Relaxed structures: Ru3Ni

In Ru3Ni, every Ru atom was replaced by Rh or Ir. Each began in the structure of Ru3Ni, and the atoms and the lattice relaxed within its symmetry.

Rh3Ni (P-6m2), not the ground state, relaxed in r2SCAN+rVV10 (our DFT code) (doubtful):
{"group": "P-6m2", "cell": {"a": 2.671, "c": 8.372}, "sites": [["Ni", "1a", 0, 0, 0], ["Rh", "1b", 0, 0, 0.5], ["Rh", "2h", "1/3", "2/3", 0.2405]]}

Ir3Ni (P-6m2), relaxed in LDA (VASP):
{"group": "P-6m2", "cell": {"a": 2.689, "c": 8.431}, "sites": [["Ir", "1b", 0, 0, 0.5], ["Ir", "2h", "1/3", "2/3", 0.2392], ["Ni", "1a", 0, 0, 0]]}
